Relaxed structures: SnGe2Si7

Biaxial strain was applied to SnGe2Si7 in the (0001) plane. Positive strain is tensile. Indices refer to the conventional cell of the ordered crystal (R3m). The atoms and the rest of the lattice relaxed, so that the only stress is the imposed one.

SnGe2Si7 (R3m), relaxed in PBE (VASP):
{"group": "R3m", "cell": {"a": 3.985, "c": 48.881}, "sites": [["Ge", "3a", 0, 0, 0.7014], ["Ge", "3a", 0, 0, 0.9538], ["Si", "3a", 0, 0, 0.0996], ["Si", "3a", 0, 0, 0.1482], ["Si", "3a", 0, 0, 0.3034], ["Si", "3a", 0, 0, 0.3517], ["Si", "3a", 0, 0, 0.4968], ["Si", "3a", 0, 0, 0.5449], ["Si", "3a", 0, 0, 0.7511], ["Sn", "3a", 0, 0, 0.8992]]}

SnGe2Si7 (R3m), +0.75% biaxial strain in the (0001) plane, relaxed in PBE (VASP):
{"group": "R3m", "cell": {"a": 4.015, "c": 48.742}, "sites": [["Ge", "3a", 0, 0, 0.7013], ["Ge", "3a", 0, 0, 0.9539], ["Si", "3a", 0, 0, 0.0996], ["Si", "3a", 0, 0, 0.1483], ["Si", "3a", 0, 0, 0.3033], ["Si", "3a", 0, 0, 0.3517], ["Si", "3a", 0, 0, 0.4967], ["Si", "3a", 0, 0, 0.545], ["Si", "3a", 0, 0, 0.7512], ["Sn", "3a", 0, 0, 0.8991]]}

SnGe2Si7 (R3m), +1.5% biaxial strain in the (0001) plane, relaxed in PBE (VASP):
{"group": "R3m", "cell": {"a": 4.045, "c": 48.608}, "sites": [["Ge", "3a", 0, 0, 0.0461], ["Ge", "3a", 0, 0, 0.2988], ["Si", "3a", 0, 0, 0.2488], ["Si", "3a", 0, 0, 0.4548], ["Si", "3a", 0, 0, 0.5033], ["Si", "3a", 0, 0, 0.6482], ["Si", "3a", 0, 0, 0.6968], ["Si", "3a", 0, 0, 0.8516], ["Si", "3a", 0, 0, 0.9005], ["Sn", "3a", 0, 0, 0.1011]]}

SnGe2Si7 (R3m), +2.25% biaxial strain in the (0001) plane, relaxed in PBE (VASP):
{"group": "R3m", "cell": {"a": 4.075, "c": 48.479}, "sites": [["Ge", "3a", 0, 0, 0.046], ["Ge", "3a", 0, 0, 0.2989], ["Si", "3a", 0, 0, 0.2487], ["Si", "3a", 0, 0, 0.4547], ["Si", "3a", 0, 0, 0.5033], ["Si", "3a", 0, 0, 0.6482], ["Si", "3a", 0, 0, 0.6969], ["Si", "3a", 0, 0, 0.8516], ["Si", "3a", 0, 0, 0.9005], ["Sn", "3a", 0, 0, 0.1012]]}

SnGe2Si7 (R3m), +2.25% biaxial strain in the (0001) plane, other dimensions held, relaxed in PBE (VASP):
{"group": "R3m", "cell": {"a": 4.075, "c": 48.88}, "sites": [["Ge", "3a", 0, 0, 0.0461], ["Ge", "3a", 0, 0, 0.2988], ["Si", "3a", 0, 0, 0.2488], ["Si", "3a", 0, 0, 0.4548], ["Si", "3a", 0, 0, 0.5033], ["Si", "3a", 0, 0, 0.6482], ["Si", "3a", 0, 0, 0.6968], ["Si", "3a", 0, 0, 0.8516], ["Si", "3a", 0, 0, 0.9004], ["Sn", "3a", 0, 0, 0.1012]]}
